Relaxed structures: InGaSeTe

Sheets with different numbers of (100) layers were taken from layered InGaSeTe, stacked as in the bulk. Indices refer to the conventional cell of the ordered crystal (Cm). On the hexagonal axes of the simpler crystal in which Se and Te aren't told apart, (100) is of the type {0001}. Each sheet stands free in vacuum, and its atoms and in-plane lattice relaxed.

InGaSeTe (Cm), relaxed in LDA (SIESTA):
{"group": "Cm", "cell": {"a": 16.653, "b": 4.043, "c": 6.94, "beta": 96.3}, "sites": [["Ga", "2a", 0.1653, 0.5, 0.5415], ["Ga", "2a", 0.166, 0, 0.0566], ["In", "2a", 0.0093, 0.5, 0.5084], ["In", "2a", 0.0098, 0, 0.0073], ["Se", "2a", 0.2304, 0, 0.4008], ["Se", "2a", 0.4336, 0, 0.8216], ["Te", "2a", 0.2427, 0.5, 0.9028], ["Te", "2a", 0.416, 0.5, 0.3187]]}

A sheet of InGaSeTe (Cm), 1 layer, relaxed in PBE+D3(BJ) (GPAW):
8
Lattice="6.959 0 0 0 4.0435 0 0 0 18.4654" pbc="T T F"
Te 2.366 0 6.486
Se 5.832 2.022 6.805
In 0.034 0 8.06
In 3.513 2.022 8.061
Ga 0.099 0 10.673
Ga 3.464 2.022 10.678
Se 2.361 0 11.778
Te 5.845 2.022 11.97

A sheet of InGaSeTe (Cm), 1 layer, relaxed in optB88-vdW (CP2K):
8
Lattice="7.0745 0 0 0 4.1125 0 0 0 18.4654" pbc="T T F"
Te 2.42 0 6.451
Se 5.941 2.056 6.787
In 0.05 0 8.041
In 3.584 2.056 8.04
Ga 0.092 0 10.696
Ga 3.497 2.056 10.704
Se 2.385 0 11.8
Te 5.933 2.056 11.992

A sheet of InGaSeTe (Cm), 1 layer, relaxed in LDA (SIESTA):
8
Lattice="6.9123 0 0 0 4.0168 0 0 0 18.4654" pbc="T T F"
Te 2.349 0 6.522
Se 5.793 2.008 6.823
In 0.032 0 8.079
In 3.49 2.008 8.077
Ga 0.097 0 10.658
Ga 3.442 2.008 10.66
Se 2.345 0 11.752
Te 5.807 2.008 11.939

A sheet of InGaSeTe (Cm), 2 layers, relaxed in PBE+D3(BJ) (GPAW):
16
Lattice="6.9606 0 0 0 4.0492 0 0 0 26.8058" pbc="T T F"
Te 2.365 0 6.471
Se 5.843 2.025 6.801
In 3.516 2.025 8.038
In 0.04 0 8.059
Ga 0.1 0 10.673
Ga 3.465 2.025 10.652
Se 2.375 0 11.756
Te 5.837 2.025 11.954
Te 1.449 2.025 14.855
Se 4.898 0 15.15
In 2.588 0 16.426
In 6.061 2.025 16.404
Ga 2.537 0 19.04
Ga 6.127 2.025 19.019
Se 1.428 2.025 20.127
Te 4.923 0 20.321

A sheet of InGaSeTe (Cm), 2 layers, relaxed in LDA (SIESTA):
16
Lattice="6.9259 0 0 0 4.0296 0 0 0 26.8058" pbc="T T F"
Te 2.351 0 6.546
Se 5.816 2.015 6.856
In 0.036 0 8.113
In 3.501 2.015 8.088
Ga 0.094 0 10.695
Ga 3.448 2.015 10.671
Se 2.36 0 11.767
Te 5.807 2.015 11.966
Te 1.441 2.015 14.849
Se 4.877 0 15.132
In 2.577 0 16.404
In 6.033 2.015 16.388
Ga 2.526 0 18.986
Ga 6.098 2.015 18.97
Se 1.423 2.015 20.063
Te 4.899 0 20.252
